Relaxed structures: TaRu2In

Superlattices of TaRu2In and WRu2In were built with (111) interfaces. Each has n planes of Ta and then n of W, and n was varied. Each stands free: its atoms and lattice relaxed, so the two kinds of layer share one in-plane lattice. The two pure crystals are given unstrained, in the same structure.

TaRu2In (Fm-3m), relaxed in HSE12s:
{"group": "Fm-3m", "cell": {"a": 6.295}, "sites": [["In", "4b", 0, 0, 0.5], ["Ru", "8c", 0.25, 0.25, 0.25], ["Ta", "4a", 0, 0, 0]]}

TaWRu4In2 (R-3m), 1 + 1 superlattice, relaxed in PBEsol:
{"group": "R-3m", "cell": {"a": 4.435, "c": 21.771}, "sites": [["In", "6c", 0, 0, 0.2498], ["Ru", "6c", 0, 0, 0.1242], ["Ru", "6c", 0, 0, 0.3741], ["Ta", "3b", 0, 0, 0.5], ["W", "3a", 0, 0, 0]]}

TaWRu4In2 (R-3m), 1 + 1 superlattice, relaxed in HSE06:
{"group": "R-3m", "cell": {"a": 4.437, "c": 21.792}, "sites": [["In", "6c", 0, 0, 0.25], ["Ru", "6c", 0, 0, 0.1244], ["Ru", "6c", 0, 0, 0.3744], ["Ta", "3b", 0, 0, 0.5], ["W", "3a", 0, 0, 0]]}

TaWRu4In2 (R-3m), 1 + 1 superlattice, relaxed in HSE12s:
{"group": "R-3m", "cell": {"a": 4.427, "c": 21.731}, "sites": [["In", "6c", 0, 0, 0.2502], ["Ru", "6c", 0, 0, 0.1244], ["Ru", "6c", 0, 0, 0.3746], ["Ta", "3b", 0, 0, 0.5], ["W", "3a", 0, 0, 0]]}

TaWRu4In2 (R-3m), 2 + 2 superlattice, relaxed in r2SCAN:
{"group": "R-3m", "cell": {"a": 4.461, "c": 43.636}, "sites": [["In", "3a", 0, 0, 0], ["In", "3b", 0, 0, 0.5], ["In", "6c", 0, 0, 0.2496], ["Ru", "6c", 0, 0, 0.0634], ["Ru", "6c", 0, 0, 0.187], ["Ru", "6c", 0, 0, 0.3122], ["Ru", "6c", 0, 0, 0.4382], ["Ta", "6c", 0, 0, 0.3752], ["W", "6c", 0, 0, 0.1256]]}

TaWRu4In2 (R-3m), 2 + 2 superlattice, relaxed in PBEsol:
{"group": "R-3m", "cell": {"a": 4.44, "c": 43.454}, "sites": [["In", "3a", 0, 0, 0], ["In", "3b", 0, 0, 0.5], ["In", "6c", 0, 0, 0.2497], ["Ru", "6c", 0, 0, 0.0633], ["Ru", "6c", 0, 0, 0.1872], ["Ru", "6c", 0, 0, 0.3123], ["Ru", "6c", 0, 0, 0.4382], ["Ta", "6c", 0, 0, 0.3752], ["W", "6c", 0, 0, 0.1256]]}

TaWRu4In2 (P-3m1), 3 + 3 superlattice, relaxed in PBEsol:
{"group": "P-3m1", "cell": {"a": 4.44, "c": 21.724}, "sites": [["In", "2c", 0, 0, 0.2512], ["In", "2d", "1/3", "2/3", 0.084], ["In", "2d", "1/3", "2/3", 0.5825], ["Ru", "2c", 0, 0, 0.1262], ["Ru", "2c", 0, 0, 0.3762], ["Ru", "2d", "1/3", "2/3", 0.2107], ["Ru", "2d", "1/3", "2/3", 0.4583], ["Ru", "2d", "1/3", "2/3", 0.7063], ["Ru", "2d", "1/3", "2/3", 0.9581], ["Ta", "1a", 0, 0, 0], ["Ta", "2d", "1/3", "2/3", 0.8324], ["W", "1b", 0, 0, 0.5], ["W", "2d", "1/3", "2/3", 0.3347]]}

WRu2In (Fm-3m), unstable to distortion according to a learned potential, relaxed in r2SCAN:
{"group": "Fm-3m", "cell": {"a": 6.282}, "sites": [["In", "4b", 0, 0, 0.5], ["Ru", "8c", 0.25, 0.25, 0.25], ["W", "4a", 0, 0, 0]]}

WRu2In (Fm-3m), unstable to distortion according to a learned potential, relaxed in HSE06:
{"group": "Fm-3m", "cell": {"a": 6.254}, "sites": [["In", "4b", 0, 0, 0.5], ["Ru", "8c", 0.25, 0.25, 0.25], ["W", "4a", 0, 0, 0]]}

WRu2In (Fm-3m), unstable to distortion according to a learned potential, relaxed in HSE12s:
{"group": "Fm-3m", "cell": {"a": 6.237}, "sites": [["In", "4b", 0, 0, 0.5], ["Ru", "8c", 0.25, 0.25, 0.25], ["W", "4a", 0, 0, 0]]}
